Relaxed structures: Ta3Mo3N4

Shear strain was applied to Ta3Mo3N4 between [110] and [001]. The strain is the decrease of the right angle between them, in hundredths of a radian. Only the atoms relaxed in the strained cells.

Ta3Mo3N4 (P4mm), +2.25% shear strain between [110] and [001], relaxed in PBE (VASP):
{"group": "Cm", "cell": {"a": 4.307, "b": 4.307, "c": 12.665, "beta": 91.29}, "sites": [["Mo", "2a", 0.0019, 0.5, 0.1474], ["Mo", "2a", 0.4995, 0, 0.4995], ["Mo", "2a", 0.4995, 0.5, 0.0044], ["N", "2a", 0.0001, 0, 0.1733], ["N", "2a", 0.0007, 0.5, 0.3229], ["N", "2a", 0.4985, 0, 0.676], ["N", "2a", 0.5, 0.5, 0.8263], ["Ta", "2a", 0.0008, 0.5, 0.8526], ["Ta", "2a", 0.0011, 0, 0.3518], ["Ta", "2a", 0.4979, 0.5, 0.6459]]}

Ta3Mo3N4 (P4mm), +4.5% shear strain between [110] and [001], relaxed in PBE (VASP):
{"group": "Cm", "cell": {"a": 4.308, "b": 4.307, "c": 12.667, "beta": 92.58}, "sites": [["Mo", "2a", 0.0009, 0.5, 0.5005], ["Mo", "2a", 0.0015, 0, 0.9956], ["Mo", "2a", 0.4962, 0, 0.8526], ["N", "2a", 0.0003, 0, 0.8267], ["N", "2a", 0.0025, 0.5, 0.324], ["N", "2a", 0.499, 0, 0.6771], ["N", "2a", 0.4996, 0.5, 0.1737], ["Ta", "2a", 0.0037, 0, 0.354], ["Ta", "2a", 0.498, 0, 0.1474], ["Ta", "2a", 0.4982, 0.5, 0.6483]]}

Ta3Mo3N4 (P4mm), +6.75% shear strain between [110] and [001], relaxed in PBE (VASP):
{"group": "Cm", "cell": {"a": 4.309, "b": 4.307, "c": 12.671, "beta": 93.87}, "sites": [["Mo", "2a", 0.0011, 0.5, 0.5006], ["Mo", "2a", 0.0033, 0, 0.9955], ["Mo", "2a", 0.4944, 0, 0.8526], ["N", "2a", 0.0012, 0, 0.8267], ["N", "2a", 0.0029, 0.5, 0.3241], ["N", "2a", 0.4989, 0.5, 0.1736], ["N", "2a", 0.4993, 0, 0.6771], ["Ta", "2a", 0.0045, 0, 0.354], ["Ta", "2a", 0.4964, 0, 0.1473], ["Ta", "2a", 0.498, 0.5, 0.6485]]}
